Relaxed structures: TaMo2

One point defect at a time was put into TaMo2: Ta-on-Mo antisite; Ta vacancy. The perfect cell has 27 atoms. Its lattice was held, and the atoms relaxed.

A neutral Ta-on-Mo antisite in TaMo2 (I4/mmm), 27-atom cell, relaxed in r2SCAN:
{"group": "I4mm", "cell": {"a": 9.568, "c": 9.626}, "sites": [["Mo", "2a", 0, 0, 0.3369], ["Mo", "8c", 0.1664, 0.1664, 0.496], ["Mo", "8c", 0.168, 0.168, 0.836], ["Mo", "8d", 0, 0.3333, 0.9962], ["Mo", "8d", 0, 0.3335, 0.3378], ["Ta", "2a", 0, 0, 0.6663], ["Ta", "2a", 0, 0, 0.9931], ["Ta", "8c", 0.1681, 0.1681, 0.1683], ["Ta", "8d", 0, 0.3337, 0.6666]]}

A neutral Ta-on-Mo antisite in TaMo2 (I4/mmm), 27-atom cell, relaxed in PBEsol:
{"group": "I4mm", "cell": {"a": 9.506, "c": 9.565}, "sites": [["Mo", "2a", 0, 0, 0.3367], ["Mo", "8c", 0.1665, 0.1665, 0.4963], ["Mo", "8c", 0.1679, 0.1679, 0.8359], ["Mo", "8d", 0, 0.3334, 0.9964], ["Mo", "8d", 0, 0.3335, 0.3375], ["Ta", "2a", 0, 0, 0.6661], ["Ta", "2a", 0, 0, 0.9938], ["Ta", "8c", 0.1679, 0.1679, 0.1682], ["Ta", "8d", 0, 0.3337, 0.6666]]}

A neutral Ta vacancy in TaMo2 (I4/mmm), 27-atom cell, relaxed in r2SCAN:
{"group": "I4/mmm", "cell": {"a": 9.568, "c": 9.626}, "sites": [["Mo", "4e", 0, 0, 0.3275], ["Mo", "16m", 0.1653, 0.1653, 0.1708], ["Mo", "16n", 0, 0.3325, 0.3285], ["Ta", "8h", 0.1682, 0.1682, 0.5], ["Ta", "8i", 0, 0.3339, 0]]}

A neutral Ta vacancy in TaMo2 (I4/mmm), 27-atom cell, relaxed in PBEsol:
{"group": "I4/mmm", "cell": {"a": 9.506, "c": 9.565}, "sites": [["Mo", "4e", 0, 0, 0.328], ["Mo", "16m", 0.1654, 0.1654, 0.1707], ["Mo", "16n", 0, 0.3327, 0.3288], ["Ta", "8h", 0.168, 0.168, 0.5], ["Ta", "8i", 0, 0.3331, 0]]}
